Crystal record: CoHfO3 (R3c)

This crystal was modelled from MnHfO3 (R3c; itself made from MnZrO3 by substitution) by replacing Mn by Co.

VASP relaxed the cell in PBE, with PBE PAW potentials (O, Co, Hf_pv), a 520 eV cutoff, Gaussian smearing of 0.1 eV. A copy was also relaxed with the machine-learned potential MACE-MPA-0.

Computing times, on virtual CPUs of a shared server
Method | k-points | One run
PBE (VASP) | 7×7×7 | 8 min on 4 CPUs
MACE-MPA-0 | n/a | under 1 s on 1 CPU
One run is the wall time to compute the 10-atom cell from scratch, at fixed geometry with those k-points, plus any analysis of its bands, orbitals and charges, which differs between methods.

Bulk CoHfO3 was computed with one antiparallel order, which can lower its symmetry. At its relaxed geometry under PBE, the parallel order ends about 35 meV per magnetic atom higher, and no other order was tried.

Trigonal, R3c (No. 161, hexagonal axes), with a = 5.263 Å, c = 14.436 Å
O 18b (0.0323, 0.3574, 0.2689)
Co 6a (0, 0, 0.4927)
Hf 6a (0, 0, 0.2011)

Band gap (eV): PBE gives 0.41
Formation energy (eV/atom): PBE gives −2.347
Volume per atom (Å³): PBE gives 11.54, MACE-MPA-0 gives 11.90
Bulk modulus (GPa): MACE-MPA-0 gives 164

In PBE the gap is nearly direct; the valence edge is mainly Co d; the conduction edge is mainly Co d.

At 0 K, MACE-MPA-0 finds no imaginary vibration in a supercell of 80 atoms.